Relaxed structures: Ba3ZrSn2O9

In Ba3ZrSn2O9, every Sn atom was replaced by Nb, Hf or Pb. Each began in the structure of Ba3ZrSn2O9, and the atoms and the lattice relaxed within its symmetry.

Ba3ZrNb2O9 (P-3m1), relaxed in PBEsol:
{"group": "P-3m1", "cell": {"a": 5.81, "c": 7.112}, "sites": [["Ba", "1b", 0, 0, 0.5], ["Ba", "2d", "1/3", "2/3", 0.8337], ["Nb", "2d", "1/3", "2/3", 0.3373], ["O", "3f", 0, 0.5, 0.5], ["O", "6i", 0.1697, 0.3394, 0.1715], ["Zr", "1a", 0, 0, 0]]}

Ba3ZrPb2O9 (P-3m1), held on the lattice of Ba3ZrSn2O9, relaxed in PBEsol:
{"group": "P-3m1", "cell": {"a": 5.854, "c": 7.172}, "sites": [["Ba", "1b", 0, 0, 0.5], ["Ba", "2d", "1/3", "2/3", 0.8287], ["O", "3f", 0, 0.5, 0.5], ["O", "6i", 0.1634, 0.3268, 0.1629], ["Pb", "2d", "1/3", "2/3", 0.3279], ["Zr", "1a", 0, 0, 0]]}
